Relaxed structures: NbWS4

In NbWS4, one S atom in 16 (next to 3 W) was replaced by P, Br or Sb. All runs used one cell of 24 atoms, in which the atoms and the lattice relaxed.

P substituting for S (next to 3 W) in NbWS4 (P-6m2), 1 in 16, relaxed in PBE+D3(BJ) (VASP):
{"group": "P3m1", "cell": {"a": 6.468, "c": 11.867}, "sites": [["Nb", "1a", 0, 0, 0.4993], ["Nb", "3d", 0.5008, 0.0016, 0.5018], ["P", "1a", 0, 0, 0.8674], ["S", "1a", 0, 0, 0.1285], ["S", "1b", "1/3", "2/3", 0.369], ["S", "1b", "1/3", "2/3", 0.6349], ["S", "3d", 0.0026, 0.5013, 0.1286], ["S", "3d", 0.3302, 0.1651, 0.6354], ["S", "3d", 0.3341, 0.1671, 0.3673], ["S", "3d", 0.5002, 0.0004, 0.8693], ["W", "1b", "1/3", "2/3", 0.9984], ["W", "3d", 0.3332, 0.1666, 0.9983]]}

Br substituting for S (next to 3 W) in NbWS4 (P-6m2), 1 in 16, relaxed in PBE+D3(BJ) (VASP):
{"group": "P3m1", "cell": {"a": 6.453, "c": 11.931}, "sites": [["Br", "1a", 0, 0, 0.8525], ["Nb", "1a", 0, 0, 0.4993], ["Nb", "3d", 0.003, 0.5015, 0.4994], ["S", "1a", 0, 0, 0.1284], ["S", "1b", "1/3", "2/3", 0.3653], ["S", "1b", "1/3", "2/3", 0.6341], ["S", "3d", 0.0008, 0.5004, 0.8718], ["S", "3d", 0.3338, 0.1669, 0.3668], ["S", "3d", 0.3345, 0.1673, 0.6323], ["S", "3d", 0.5013, 0.0026, 0.1335], ["W", "1b", "1/3", "2/3", 0.0029], ["W", "3d", 0.3386, 0.1693, 0.002]]}

Sb substituting for S (next to 3 W) in NbWS4 (P-6m2), 1 in 16, relaxed in PBE+D3(BJ) (VASP):
{"group": "P3m1", "cell": {"a": 6.476, "c": 11.973}, "sites": [["Nb", "1a", 0, 0, 0.4954], ["Nb", "3d", 0.004, 0.502, 0.5009], ["S", "1a", 0, 0, 0.1286], ["S", "1b", "1/3", "2/3", 0.3669], ["S", "1b", "1/3", "2/3", 0.6348], ["S", "3d", 0.0003, 0.5001, 0.8758], ["S", "3d", 0.0008, 0.5004, 0.1332], ["S", "3d", 0.3301, 0.1651, 0.631], ["S", "3d", 0.3362, 0.1681, 0.3672], ["Sb", "1a", 0, 0, 0.8328], ["W", "1b", "1/3", "2/3", 0.0044], ["W", "3d", 0.3362, 0.1681, 0.0042]]}
